Relaxed structures: Sb4Se3Te3

Films of Sb4Se3Te3 with (010) faces were cut to different thicknesses. Each has the bulk's composition, and bare surfaces. Indices refer to the conventional cell of the ordered crystal (Immm). The in-plane lattice was held at the bulk's, and all atoms relaxed.

Sb4Se3Te3 (Immm), relaxed in PBEsol:
{"group": "Immm", "cell": {"a": 4.261, "b": 6.05, "c": 21.619}, "sites": [["Sb", "4j", 0, 0.5, 0.1052], ["Sb", "4j", 0, 0.5, 0.2993], ["Se", "2b", 0, 0.5, 0.5], ["Se", "4i", 0, 0, 0.3046], ["Te", "2c", 0, 0, 0.5], ["Te", "4i", 0, 0, 0.1046]]}

The (010) surface of Sb4Se3Te3 (Immm), 6.0 Å film, relaxed in PBEsol:
20
Lattice="21.6193 0 0 0 4.2613 0 0 0 16.0248" pbc="T T F"
Se 10.81 0 6.091
Te 0 2.131 6.358
Te 8.781 2.131 6.404
Te 12.838 2.131 6.404
Sb 6.573 0 6.639
Sb 15.047 0 6.639
Sb 2.102 0 6.769
Sb 19.517 0 6.769
Se 4.254 2.131 6.794
Se 17.365 2.131 6.794
Se 6.556 0 9.23
Se 15.064 0 9.23
Sb 8.708 2.131 9.256
Sb 12.912 2.131 9.256
Sb 4.237 2.131 9.386
Sb 17.382 2.131 9.386
Te 2.028 0 9.621
Te 19.591 0 9.621
Te 10.81 0 9.666
Se 0 2.131 9.934

The (010) surface of Sb4Se3Te3 (Immm), 6.0 Å film, relaxed in r2SCAN:
20
Lattice="22.539 0 0 0 4.235 0 0 0 16.0248" pbc="T T F"
Se 11.269 0 5.651
Te 9.186 2.117 6.131
Te 13.353 2.117 6.131
Sb 7.027 0 6.403
Sb 15.512 0 6.403
Te 0 2.117 6.516
Sb 2.154 0 7.008
Sb 20.385 0 7.008
Se 4.194 2.117 7.023
Se 18.345 2.117 7.023
Se 7.075 0 9.002
Se 15.464 0 9.002
Sb 9.116 2.117 9.017
Sb 13.423 2.117 9.017
Te 11.269 0 9.509
Sb 4.242 2.117 9.622
Sb 18.297 2.117 9.622
Te 2.083 0 9.894
Te 20.456 0 9.894
Se 0 2.117 10.374

The (010) surface of Sb4Se3Te3 (Immm), 9.1 Å film, relaxed in PBEsol:
30
Lattice="21.6193 0 0 0 4.2613 0 0 0 19.0496" pbc="T T F"
Sb 2.304 0 6.486
Sb 19.315 0 6.486
Te 8.523 2.131 6.527
Te 13.096 2.131 6.527
Sb 6.514 0 6.643
Sb 15.105 0 6.643
Se 4.148 2.131 6.707
Se 17.472 2.131 6.707
Se 10.81 0 6.783
Te 0 2.131 6.756
Te 2.238 0 9.525
Se 6.499 0 9.525
Te 10.81 0 9.525
Se 15.121 0 9.525
Te 19.381 0 9.525
Se 0 2.131 9.525
Sb 4.34 2.131 9.525
Sb 8.533 2.131 9.525
Sb 13.087 2.131 9.525
Sb 17.28 2.131 9.525
Se 10.81 0 12.267
Te 0 2.131 12.294
Se 4.148 2.131 12.342
Se 17.472 2.131 12.342
Sb 6.514 0 12.407
Sb 15.105 0 12.407
Te 8.523 2.131 12.522
Te 13.096 2.131 12.522
Sb 2.304 0 12.563
Sb 19.315 0 12.563

The (010) surface of Sb4Se3Te3 (Immm), 12.1 Å film, relaxed in PBEsol:
40
Lattice="21.6193 0 0 0 4.2613 0 0 0 22.0744" pbc="T T F"
Te 8.458 2.131 6.089
Te 13.161 2.131 6.089
Se 10.81 0 6.16
Sb 6.412 0 6.357
Sb 15.207 0 6.357
Sb 2.176 0 6.852
Sb 19.443 0 6.852
Se 4.101 2.131 6.973
Se 17.519 2.131 6.973
Te 0 2.131 7.089
Te 10.81 0 8.894
Se 6.603 0 9.082
Se 15.016 0 9.082
Sb 8.554 2.131 9.052
Sb 13.066 2.131 9.052
Sb 4.384 2.131 9.71
Sb 17.235 2.131 9.71
Te 2.294 0 9.894
Te 19.326 0 9.894
Se 0 2.131 10.305
Se 10.81 0 11.769
Te 8.516 2.131 12.181
Te 13.103 2.131 12.181
Sb 6.426 0 12.365
Sb 15.193 0 12.365
Sb 2.256 0 13.022
Sb 19.363 0 13.022
Se 4.207 2.131 12.993
Se 17.413 2.131 12.993
Te 0 2.131 13.18
Te 10.81 0 14.986
Se 6.709 0 15.101
Se 14.91 0 15.101
Sb 8.633 2.131 15.222
Sb 12.986 2.131 15.222
Sb 4.397 2.131 15.718
Sb 17.222 2.131 15.718
Se 0 2.131 15.915
Te 2.352 0 15.985
Te 19.268 0 15.985
